Relaxed structures: VNi5Cu2

Biaxial strain was applied to VNi5Cu2 in the (001) plane. Positive strain is tensile. The atoms and the rest of the lattice relaxed, so that the only stress is the imposed one.

VNi5Cu2 (I4/mmm), -1.2% biaxial strain in the (001) plane, relaxed in r2SCAN (VASP):
{"group": "I4/mmm", "cell": {"a": 3.514, "c": 14.023}, "sites": [["Cu", "4e", 0, 0, 0.2517], ["Ni", "2b", 0, 0, 0.5], ["Ni", "8g", 0, 0.5, 0.1222], ["V", "2a", 0, 0, 0]]}

VNi5Cu2 (I4/mmm), -1.2% biaxial strain in the (001) plane, relaxed in PBEsol (VASP):
{"group": "I4/mmm", "cell": {"a": 3.497, "c": 14.003}, "sites": [["Cu", "4e", 0, 0, 0.2517], ["Ni", "2b", 0, 0, 0.5], ["Ni", "8g", 0, 0.5, 0.1221], ["V", "2a", 0, 0, 0]]}

VNi5Cu2 (I4/mmm), +1.2% biaxial strain in the (001) plane, relaxed in r2SCAN (VASP):
{"group": "I4/mmm", "cell": {"a": 3.599, "c": 13.563}, "sites": [["Cu", "4e", 0, 0, 0.2514], ["Ni", "2b", 0, 0, 0.5], ["Ni", "8g", 0, 0.5, 0.1224], ["V", "2a", 0, 0, 0]]}

VNi5Cu2 (I4/mmm), +1.2% biaxial strain in the (001) plane, relaxed in PBEsol (VASP):
{"group": "I4/mmm", "cell": {"a": 3.582, "c": 13.562}, "sites": [["Cu", "4e", 0, 0, 0.2515], ["Ni", "2b", 0, 0, 0.5], ["Ni", "8g", 0, 0.5, 0.1223], ["V", "2a", 0, 0, 0]]}

VNi5Cu2 (I4/mmm), +2.4% biaxial strain in the (001) plane, relaxed in r2SCAN (VASP):
{"group": "I4/mmm", "cell": {"a": 3.642, "c": 13.334}, "sites": [["Cu", "4e", 0, 0, 0.2515], ["Ni", "2b", 0, 0, 0.5], ["Ni", "8g", 0, 0.5, 0.1226], ["V", "2a", 0, 0, 0]]}

VNi5Cu2 (I4/mmm), +2.4% biaxial strain in the (001) plane, relaxed in PBEsol (VASP):
{"group": "I4/mmm", "cell": {"a": 3.624, "c": 13.335}, "sites": [["Cu", "4e", 0, 0, 0.2514], ["Ni", "2b", 0, 0, 0.5], ["Ni", "8g", 0, 0.5, 0.1225], ["V", "2a", 0, 0, 0]]}

VNi5Cu2 (I4/mmm), +2.4% biaxial strain in the (001) plane, other dimensions held, relaxed in r2SCAN (VASP):
{"group": "I4/mmm", "cell": {"a": 3.642, "c": 13.794}, "sites": [["Cu", "4e", 0, 0, 0.2516], ["Ni", "2b", 0, 0, 0.5], ["Ni", "8g", 0, 0.5, 0.1216], ["V", "2a", 0, 0, 0]]}

VNi5Cu2 (I4/mmm), +2.4% biaxial strain in the (001) plane, other dimensions held, relaxed in PBEsol (VASP):
{"group": "I4/mmm", "cell": {"a": 3.624, "c": 13.785}, "sites": [["Cu", "4e", 0, 0, 0.2517], ["Ni", "2b", 0, 0, 0.5], ["Ni", "8g", 0, 0.5, 0.1216], ["V", "2a", 0, 0, 0]]}
